Relaxed structures: CsCl

In CsCl, every Cl atom was replaced by F, Br or I. Each began in the structure of CsCl, and the atoms and the lattice relaxed within its symmetry.

CsCl (Fm-3m), relaxed in LAK (VASP):
{"group": "Fm-3m", "cell": {"a": 6.963}, "sites": [["Cl", "4b", 0, 0, 0.5], ["Cs", "4a", 0, 0, 0]]}

CsCl (Fm-3m), relaxed in revPBE (SIESTA):
{"group": "Fm-3m", "cell": {"a": 7.077}, "sites": [["Cl", "4b", 0, 0, 0.5], ["Cs", "4a", 0, 0, 0]]}

CsF (Fm-3m), relaxed in LAK (VASP):
{"group": "Fm-3m", "cell": {"a": 6.008}, "sites": [["Cs", "4a", 0, 0, 0], ["F", "4b", 0, 0, 0.5]]}

CsF (Fm-3m), relaxed in revPBE (SIESTA):
{"group": "Fm-3m", "cell": {"a": 6.122}, "sites": [["Cs", "4a", 0, 0, 0], ["F", "4b", 0, 0, 0.5]]}

CsBr (Fm-3m), relaxed in LAK (VASP):
{"group": "Fm-3m", "cell": {"a": 7.28}, "sites": [["Br", "4b", 0, 0, 0.5], ["Cs", "4a", 0, 0, 0]]}

CsBr (Fm-3m), relaxed in revPBE (SIESTA):
{"group": "Fm-3m", "cell": {"a": 7.386}, "sites": [["Br", "4b", 0, 0, 0.5], ["Cs", "4a", 0, 0, 0]]}

CsI (Fm-3m), relaxed in revPBE (SIESTA):
{"group": "Fm-3m", "cell": {"a": 7.837}, "sites": [["Cs", "4a", 0, 0, 0], ["I", "4b", 0, 0, 0.5]]}

CsBr (Fm-3m), held on the lattice of CsCl, relaxed in LDA (VASP):
{"group": "Fm-3m", "cell": {"a": 6.745}, "sites": [["Br", "4b", 0, 0, 0.5], ["Cs", "4a", 0, 0, 0]]}

CsBr (Fm-3m), held on the lattice of CsCl, relaxed in LAK (VASP):
{"group": "Fm-3m", "cell": {"a": 6.963}, "sites": [["Br", "4b", 0, 0, 0.5], ["Cs", "4a", 0, 0, 0]]}

CsBr (Fm-3m), held on the lattice of CsCl, relaxed in revPBE (SIESTA):
{"group": "Fm-3m", "cell": {"a": 7.077}, "sites": [["Br", "4b", 0, 0, 0.5], ["Cs", "4a", 0, 0, 0]]}
